Orthorhombic Al3SnCu2 from first principles

This crystal was built from Al2Cu (I4/mcm) by replacing 25% of the Al by Sn in an ordered pattern.

How was it computed?
Our DFT code relaxed the cell in r2SCAN, with our DFT code's soft PAW datasets, plane waves to 500 eV, Gaussian smearing of 0.1 eV. A copy was also relaxed with PBEsol (our DFT code), the machine-learned potential PET-OMat-S and optB86b-vdW (VASP).

Computing times, on virtual CPUs of a shared AMD EPYC server
Method | k-points | One run
r2SCAN (our DFT code) | 10×10×10 | 98 s on 1 CPU
PBEsol (our DFT code) | 10×10×10 | 62 s on 1 CPU
optB86b-vdW (VASP) | 10×10×10 | not given
r2SCAN+SOC (our DFT code) | 10×10×10 | 1.7 min on 2 CPUs
PET-OMat-S | n/a | under 1 s on 1 CPU
One run is the wall time to compute the 6-atom cell from scratch, at fixed geometry with those k-points, plus any analysis of its bands, orbitals and charges, which differs between methods.

The density of states is a broadened average over interpolated bands, and can be 20% or more from the value at the Fermi level itself.

What does the calculation predict?
Property | r2SCAN | PBEsol | PET-OMat-S | optB86b-vdW
Formation energy (eV/atom) | −0.033 | −0.098 | −0.037 | −0.077
Volume per atom (Å³) | 15.84 | 15.80 | 16.42 | 16.21
Bulk modulus (GPa) | n/a | 101 | 77 | n/a
Density of states within 0.4 eV of E_F (states/eV per atom) | 0.26 | 0.28 | n/a | 0.28
Shear modulus (GPa) | n/a | 53 | 27 | n/a
Debye temperature from elasticity (K) | n/a | 402 | 293 | n/a

It has no band gap in r2SCAN.

What is known of its stability?
At 0 K, r2SCAN finds no imaginary vibration at the zone centre. Its r2SCAN energy of mixing from Al2Cu and Sn2Cu in the I4/mcm structure is +51 meV/atom.

Where are the atoms?
The crystal is orthorhombic (Fmm2). Its primitive cell in fractional coordinates:
a, b, c = 5.064, 5.064, 4.973 Å; α, β, γ = 104.73°, 104.73°, 120.05°
Sn 0.1497 0.6497 0.7995
Al 0.8264 0.3264 0.1528
Al 0.6641 0.8419 0.506
Al 0.3419 0.1641 0.506
Cu 0.7589 0.7589 0.0179
Cu 0.2589 0.2589 0.0179